Relaxed structures: CuGaSe2

One point defect at a time was put into CuGaSe2: Ga-on-Cu antisite; Ga interstitial. The perfect cell has 32 atoms. Its lattice was held, and the atoms relaxed.

CuGaSe2 (I-42d), relaxed in LDA (CP2K):
{"group": "I-42d", "cell": {"a": 5.539, "c": 11.009}, "sites": [["Cu", "4a", 0, 0, 0], ["Ga", "4b", 0, 0, 0.5], ["Se", "8d", 0.2421, 0.75, 0.125]]}

A neutral Ga-on-Cu antisite in CuGaSe2 (I-42d), 32-atom cell, relaxed in PBEsol (GPAW):
{"group": "I-4", "cell": {"a": 7.905, "c": 22.234}, "sites": [["Cu", "2a", 0, 0, 0], ["Cu", "2b", 0, 0, 0.5], ["Cu", "2c", 0, 0.5, 0.25], ["Cu", "8g", 0.2478, 0.7516, 0.1251], ["Ga", "2d", 0, 0.5, 0.75], ["Ga", "4e", 0, 0, 0.2461], ["Ga", "4f", 0, 0.5, 0.5006], ["Ga", "8g", 0.2421, 0.252, 0.1211], ["Se", "8g", 0.0018, 0.758, 0.6841], ["Se", "8g", 0.0048, 0.7412, 0.187], ["Se", "8g", 0.0074, 0.2442, 0.9379], ["Se", "8g", 0.0097, 0.2455, 0.4387]]}

A neutral Ga-on-Cu antisite in CuGaSe2 (I-42d), 32-atom cell, relaxed in LDA (CP2K):
{"group": "I-4", "cell": {"a": 7.833, "c": 22.018}, "sites": [["Cu", "2a", 0, 0, 0], ["Cu", "2b", 0, 0, 0.5], ["Cu", "2c", 0, 0.5, 0.25], ["Cu", "8g", 0.2474, 0.7513, 0.1248], ["Ga", "2d", 0, 0.5, 0.75], ["Ga", "4e", 0, 0, 0.2462], ["Ga", "4f", 0, 0.5, 0.5007], ["Ga", "8g", 0.2426, 0.2518, 0.1215], ["Se", "8g", 0.0023, 0.7585, 0.6841], ["Se", "8g", 0.0046, 0.7417, 0.187], ["Se", "8g", 0.0065, 0.2446, 0.9379], ["Se", "8g", 0.0086, 0.2459, 0.4387]]}

A neutral Ga interstitial in CuGaSe2 (I-42d), 32-atom cell, relaxed in PBEsol (GPAW):
33
Lattice="5.5899 -5.5899 0 -5.5899 -5.5899 0 0 -5.5899 -11.1172" pbc="T T T"
Ga 2.72 -8.404 -11.11
Cu -0.017 -5.599 -10.988
Se 1.271 -12.527 -9.823
Se -1.319 -9.742 -9.837
Se 4.153 -9.784 -9.709
Se 1.352 -7.002 -9.675
Cu -0.114 -13.849 -8.455
Ga 2.753 -11.269 -8.356
Ga -2.741 -11.074 -8.42
Cu -0.137 -8.363 -8.303
Se -4.335 -9.714 -7.202
Se -1.418 -12.561 -6.965
Se 1.358 -9.785 -7.001
Se -1.638 -7.108 -6.859
Ga 0.893 -6.776 -6.586
Ga 0.002 -11.173 -5.553
Cu -3.083 -8.504 -5.553
Cu 2.732 -8.362 -5.612
Ga 1.05 -4.645 -4.51
Se -1.442 -9.761 -4.184
Se -1.446 -4.14 -4.213
Se -4.205 -6.943 -4.107
Se 1.491 -7.174 -3.93
Cu -2.747 -5.54 -2.816
Cu 2.755 -5.495 -2.737
Ga -0.224 -2.643 -2.742
Ga -0.027 -8.507 -2.644
Se -1.467 -6.994 -1.404
Se 1.271 -4.134 -1.426
Se 1.397 -9.947 -1.309
Se 4.099 -6.818 -1.272
Cu -0.058 -5.593 -0.123
Ga 2.714 -8.38 -0.006

A neutral Ga interstitial in CuGaSe2 (I-42d), 32-atom cell, relaxed in LDA (CP2K):
33
Lattice="5.5387 -5.5387 0 -5.5387 -5.5387 0 0 -5.5387 -11.0088" pbc="T T T"
Ga 2.698 -8.323 -11.002
Cu -0.026 -5.548 -10.898
Se 1.268 -12.413 -9.728
Se -1.308 -9.645 -9.728
Se 4.112 -9.696 -9.617
Se 1.343 -6.93 -9.593
Cu -0.109 -13.728 -8.376
Ga 2.733 -11.169 -8.275
Ga -2.716 -10.976 -8.339
Cu -0.108 -8.276 -8.215
Se -4.291 -9.628 -7.136
Se -1.402 -12.445 -6.901
Se 1.35 -9.709 -6.933
Se -1.631 -7.051 -6.79
Ga 0.865 -6.706 -6.51
Cu 2.701 -8.28 -5.569
Ga 0 -11.073 -5.5
Cu -3.056 -8.441 -5.479
Ga 1.028 -4.618 -4.479
Se -1.429 -4.098 -4.173
Se -1.419 -9.673 -4.138
Se -4.168 -6.875 -4.067
Se 1.474 -7.119 -3.891
Cu -2.721 -5.491 -2.786
Cu 2.709 -5.436 -2.721
Ga -0.216 -2.618 -2.715
Ga -0.026 -8.427 -2.614
Se -1.45 -6.929 -1.388
Se 1.257 -4.091 -1.403
Se 1.388 -9.848 -1.296
Se 4.053 -6.758 -1.273
Cu -0.062 -5.536 -0.107
Ga 2.696 -8.303 -0.005
